Cd4As7P (P1)

Cd4As7P was built from CdP2 (Pna21) by replacing 87.5% of the P by As in an ordered pattern.

Method
The geometry is from HSE06 (VASP, 450 eV cutoff). Single-point runs followed with mTASK (VASP). Values from r2SCAN (VASP) and the machine-learned potential SevenNet-l3i5 follow a separate relaxation.

Computing times, on virtual CPUs of a shared Intel Xeon server
Method | k-points | One run
HSE06 (VASP) | 2×3×3 | 7 min on 12 CPUs
r2SCAN (VASP) | 3×5×5 | 4.2 min on 2 CPUs
mTASK (VASP) | 3×5×5 | 8.9 min on 1 CPU
HSEsol (VASP) | 2×3×3 | 4.5 min on 12 CPUs
SevenNet-l3i5 | n/a | under 1 s on 1 CPU
One run is the wall time to compute the 12-atom cell from scratch, at fixed geometry with those k-points, plus any analysis of its bands, orbitals and charges, which differs between methods. Semilocal runs correct the energies, forces and stresses of HSE06 (VASP) for a coarse k-mesh, and a single run's time leaves them out.

The formation energy's elemental references include orthorhombic P. mTASK is a more strongly nonlocal form of the meta-GGA TASK, made for the gaps of low-dimensional materials. The HSE06 k-mesh is coarse, which can put its gap about 0.05 eV off.

Structure
The crystal is triclinic (P1). Its primitive cell in POSCAR format:
Cd4As7P
1.0
10.3401 -0.0018 0.0003
-0.001 5.6688 -0.0005
0.0002 -0.0004 5.5341
As P Cd
7 1 4
Direct
0.0053 0.2588 0.8462
0.9949 0.7414 0.3449
0.4945 0.765 0.3456
0.1292 0.5646 0.6587
0.8704 0.4349 0.1581
0.3756 0.0741 0.1504
0.6254 0.9398 0.6657
0.5052 0.2323 0.8439
0.153 0.8951 0.9991
0.8479 0.1068 0.5007
0.3539 0.3939 0.5067
0.6447 0.5932 0.9952

Properties
Property | HSE06 | r2SCAN | SevenNet-l3i5 | mTASK
Band gap (eV) | 1.70 | 1.28 | n/a | 1.88
Formation energy (eV/atom) | −0.155 | −0.143 | −0.084 | n/a
Volume per atom (Å³) | 27.03 | 27.00 | 28.24 | n/a
Bulk modulus (GPa) | n/a | n/a | 45 | n/a
Harmonic-mean electron mass (m_e) | n/a | 0.222 | n/a | 0.240

Stability
At 0 K, SevenNet-l3i5 finds no imaginary vibration in a supercell of 48 atoms. Its HSE06 energy of mixing from CdP2 and CdAs2 in the Pna21 structure is +8 meV/atom.